Relaxed structures: MgYAu2

In MgYAu2, one Mg atom in 8 was replaced by Mn, Cd or In. All runs used one cell of 32 atoms, in which the atoms and the lattice relaxed.

MgYAu2 (P63/mmc), relaxed in r2SCAN+rVV10:
{"group": "P6_3/mmc", "cell": {"a": 4.616, "c": 9.002}, "sites": [["Au", "4f", "1/3", "2/3", 0.5851], ["Mg", "2a", 0, 0, 0], ["Y", "2c", "1/3", "2/3", 0.25]]}

Mn substituting for Mg in MgYAu2 (P63/mmc), 1 in 8, spin-polarized, relaxed in r2SCAN:
{"group": "P-3m1", "cell": {"a": 9.258, "c": 9.041}, "sites": [["Au", "2d", "1/3", "2/3", 0.5861], ["Au", "2d", "1/3", "2/3", 0.9155], ["Au", "6i", 0.1657, 0.3314, 0.0847], ["Au", "6i", 0.1669, 0.3337, 0.4154], ["Mg", "1b", 0, 0, 0.5], ["Mg", "3e", 0, 0.5, 0], ["Mg", "3f", 0, 0.5, 0.5], ["Mn", "1a", 0, 0, 0], ["Y", "2d", "1/3", "2/3", 0.2499], ["Y", "6i", 0.1657, 0.3314, 0.7508]]}

Mn substituting for Mg in MgYAu2 (P63/mmc), 1 in 8, spin-polarized, relaxed in PBEsol:
{"group": "P-3m1", "cell": {"a": 9.209, "c": 8.915}, "sites": [["Au", "2d", "1/3", "2/3", 0.085], ["Au", "2d", "1/3", "2/3", 0.4135], ["Au", "6i", 0.1647, 0.3294, 0.9156], ["Au", "6i", 0.167, 0.334, 0.5851], ["Mg", "1b", 0, 0, 0.5], ["Mg", "3e", 0, 0.5, 0], ["Mg", "3f", 0, 0.5, 0.5], ["Mn", "1a", 0, 0, 0], ["Y", "2d", "1/3", "2/3", 0.7506], ["Y", "6i", 0.1652, 0.3304, 0.2491]]}

Mn substituting for Mg in MgYAu2 (P63/mmc), 1 in 8, spin-polarized, relaxed in r2SCAN+rVV10:
{"group": "P-3m1", "cell": {"a": 9.219, "c": 8.999}, "sites": [["Au", "2d", "1/3", "2/3", 0.5862], ["Au", "2d", "1/3", "2/3", 0.9155], ["Au", "6i", 0.1657, 0.3313, 0.0846], ["Au", "6i", 0.1668, 0.3337, 0.4153], ["Mg", "1b", 0, 0, 0.5], ["Mg", "3e", 0, 0.5, 0], ["Mg", "3f", 0, 0.5, 0.5], ["Mn", "1a", 0, 0, 0], ["Y", "2d", "1/3", "2/3", 0.2499], ["Y", "6i", 0.1657, 0.3314, 0.7508]]}

Mn substituting for Mg in MgYAu2 (P63/mmc), 1 in 8, spin-polarized, relaxed in HSE06:
{"group": "P-3m1", "cell": {"a": 9.298, "c": 9.042}, "sites": [["Au", "2d", "1/3", "2/3", 0.0841], ["Au", "2d", "1/3", "2/3", 0.4144], ["Au", "6i", 0.1664, 0.3327, 0.9152], ["Au", "6i", 0.1668, 0.3335, 0.5843], ["Mg", "1b", 0, 0, 0.5], ["Mg", "3e", 0, 0.5, 0], ["Mg", "3f", 0, 0.5, 0.5], ["Mn", "1a", 0, 0, 0], ["Y", "2d", "1/3", "2/3", 0.7498], ["Y", "6i", 0.166, 0.3321, 0.2494]]}

Mn substituting for Mg in MgYAu2 (P63/mmc), 1 in 8, spin-polarized, relaxed in HSEsol:
{"group": "P-3m1", "cell": {"a": 9.218, "c": 8.937}, "sites": [["Au", "2d", "1/3", "2/3", 0.5855], ["Au", "2d", "1/3", "2/3", 0.916], ["Au", "6i", 0.1661, 0.3322, 0.0845], ["Au", "6i", 0.1668, 0.3336, 0.4158], ["Mg", "1b", 0, 0, 0.5], ["Mg", "3e", 0, 0.5, 0], ["Mg", "3f", 0, 0.5, 0.5], ["Mn", "1a", 0, 0, 0], ["Y", "2d", "1/3", "2/3", 0.2501], ["Y", "6i", 0.1659, 0.3319, 0.7506]]}

Cd substituting for Mg in MgYAu2 (P63/mmc), 1 in 8, relaxed in r2SCAN:
{"group": "P-3m1", "cell": {"a": 9.295, "c": 9.021}, "sites": [["Au", "2d", "1/3", "2/3", 0.0863], ["Au", "2d", "1/3", "2/3", 0.4133], ["Au", "6i", 0.1665, 0.3331, 0.5839], ["Au", "6i", 0.1699, 0.3399, 0.9126], ["Cd", "1a", 0, 0, 0], ["Mg", "1b", 0, 0, 0.5], ["Mg", "3e", 0, 0.5, 0], ["Mg", "3f", 0, 0.5, 0.5], ["Y", "2d", "1/3", "2/3", 0.7489], ["Y", "6i", 0.1657, 0.3314, 0.2488]]}

Cd substituting for Mg in MgYAu2 (P63/mmc), 1 in 8, relaxed in PBEsol:
{"group": "P-3m1", "cell": {"a": 9.253, "c": 8.894}, "sites": [["Au", "2d", "1/3", "2/3", 0.086], ["Au", "2d", "1/3", "2/3", 0.4126], ["Au", "6i", 0.1666, 0.3332, 0.584], ["Au", "6i", 0.1696, 0.3392, 0.9124], ["Cd", "1a", 0, 0, 0], ["Mg", "1b", 0, 0, 0.5], ["Mg", "3e", 0, 0.5, 0], ["Mg", "3f", 0, 0.5, 0.5], ["Y", "2d", "1/3", "2/3", 0.7489], ["Y", "6i", 0.1655, 0.331, 0.2486]]}

Cd substituting for Mg in MgYAu2 (P63/mmc), 1 in 8, relaxed in r2SCAN+rVV10:
{"group": "P-3m1", "cell": {"a": 9.254, "c": 8.979}, "sites": [["Au", "2d", "1/3", "2/3", 0.0861], ["Au", "2d", "1/3", "2/3", 0.4132], ["Au", "6i", 0.1665, 0.333, 0.5839], ["Au", "6i", 0.1698, 0.3396, 0.9127], ["Cd", "1a", 0, 0, 0], ["Mg", "1b", 0, 0, 0.5], ["Mg", "3e", 0, 0.5, 0], ["Mg", "3f", 0, 0.5, 0.5], ["Y", "2d", "1/3", "2/3", 0.7489], ["Y", "6i", 0.1657, 0.3314, 0.2488]]}

Cd substituting for Mg in MgYAu2 (P63/mmc), 1 in 8, relaxed in HSE06:
{"group": "P-3m1", "cell": {"a": 9.327, "c": 9.023}, "sites": [["Au", "2d", "1/3", "2/3", 0.5866], ["Au", "2d", "1/3", "2/3", 0.9148], ["Au", "6i", 0.1666, 0.3332, 0.4166], ["Au", "6i", 0.1698, 0.3396, 0.087], ["Cd", "1a", 0, 0, 0], ["Mg", "1b", 0, 0, 0.5], ["Mg", "3e", 0, 0.5, 0], ["Mg", "3f", 0, 0.5, 0.5], ["Y", "2d", "1/3", "2/3", 0.2512], ["Y", "6i", 0.1657, 0.3315, 0.7513]]}

Cd substituting for Mg in MgYAu2 (P63/mmc), 1 in 8, relaxed in HSEsol:
{"group": "P-3m1", "cell": {"a": 9.245, "c": 8.92}, "sites": [["Au", "2d", "1/3", "2/3", 0.5866], ["Au", "2d", "1/3", "2/3", 0.9151], ["Au", "6i", 0.1666, 0.3332, 0.4167], ["Au", "6i", 0.1694, 0.3388, 0.0868], ["Cd", "1a", 0, 0, 0], ["Mg", "1b", 0, 0, 0.5], ["Mg", "3e", 0, 0.5, 0], ["Mg", "3f", 0, 0.5, 0.5], ["Y", "2d", "1/3", "2/3", 0.2511], ["Y", "6i", 0.1657, 0.3313, 0.7513]]}

In substituting for Mg in MgYAu2 (P63/mmc), 1 in 8, relaxed in r2SCAN:
{"group": "P-3m1", "cell": {"a": 9.296, "c": 9.029}, "sites": [["Au", "2d", "1/3", "2/3", 0.0854], ["Au", "2d", "1/3", "2/3", 0.412], ["Au", "6i", 0.1666, 0.3333, 0.583], ["Au", "6i", 0.17, 0.3401, 0.9111], ["In", "1a", 0, 0, 0], ["Mg", "1b", 0, 0, 0.5], ["Mg", "3e", 0, 0.5, 0], ["Mg", "3f", 0, 0.5, 0.5], ["Y", "2d", "1/3", "2/3", 0.7485], ["Y", "6i", 0.1656, 0.3312, 0.2491]]}

In substituting for Mg in MgYAu2 (P63/mmc), 1 in 8, relaxed in PBEsol:
{"group": "P-3m1", "cell": {"a": 9.257, "c": 8.901}, "sites": [["Au", "2d", "1/3", "2/3", 0.0851], ["Au", "2d", "1/3", "2/3", 0.4115], ["Au", "6i", 0.1666, 0.3333, 0.5833], ["Au", "6i", 0.1697, 0.3394, 0.9109], ["In", "1a", 0, 0, 0], ["Mg", "1b", 0, 0, 0.5], ["Mg", "3e", 0, 0.5, 0], ["Mg", "3f", 0, 0.5, 0.5], ["Y", "2d", "1/3", "2/3", 0.7485], ["Y", "6i", 0.1657, 0.3314, 0.249]]}

In substituting for Mg in MgYAu2 (P63/mmc), 1 in 8, relaxed in r2SCAN+rVV10:
{"group": "P-3m1", "cell": {"a": 9.257, "c": 8.987}, "sites": [["Au", "2d", "1/3", "2/3", 0.0852], ["Au", "2d", "1/3", "2/3", 0.4119], ["Au", "6i", 0.1666, 0.3333, 0.5831], ["Au", "6i", 0.1699, 0.3399, 0.9112], ["In", "1a", 0, 0, 0], ["Mg", "1b", 0, 0, 0.5], ["Mg", "3e", 0, 0.5, 0], ["Mg", "3f", 0, 0.5, 0.5], ["Y", "2d", "1/3", "2/3", 0.7485], ["Y", "6i", 0.1656, 0.3313, 0.2491]]}

In substituting for Mg in MgYAu2 (P63/mmc), 1 in 8, relaxed in HSE06:
{"group": "P-3m1", "cell": {"a": 9.322, "c": 9.037}, "sites": [["Au", "2d", "1/3", "2/3", 0.5875], ["Au", "2d", "1/3", "2/3", 0.9153], ["Au", "6i", 0.1666, 0.3333, 0.4169], ["Au", "6i", 0.1695, 0.3391, 0.0883], ["In", "1a", 0, 0, 0], ["Mg", "1b", 0, 0, 0.5], ["Mg", "3e", 0, 0.5, 0], ["Mg", "3f", 0, 0.5, 0.5], ["Y", "2d", "1/3", "2/3", 0.2512], ["Y", "6i", 0.1658, 0.3316, 0.7507]]}

In substituting for Mg in MgYAu2 (P63/mmc), 1 in 8, relaxed in HSEsol:
{"group": "P-3m1", "cell": {"a": 9.241, "c": 8.933}, "sites": [["Au", "2d", "1/3", "2/3", 0.0843], ["Au", "2d", "1/3", "2/3", 0.4125], ["Au", "6i", 0.1667, 0.3333, 0.583], ["Au", "6i", 0.1692, 0.3385, 0.912], ["In", "1a", 0, 0, 0], ["Mg", "1b", 0, 0, 0.5], ["Mg", "3e", 0, 0.5, 0], ["Mg", "3f", 0, 0.5, 0.5], ["Y", "2d", "1/3", "2/3", 0.7488], ["Y", "6i", 0.1659, 0.3317, 0.2494]]}
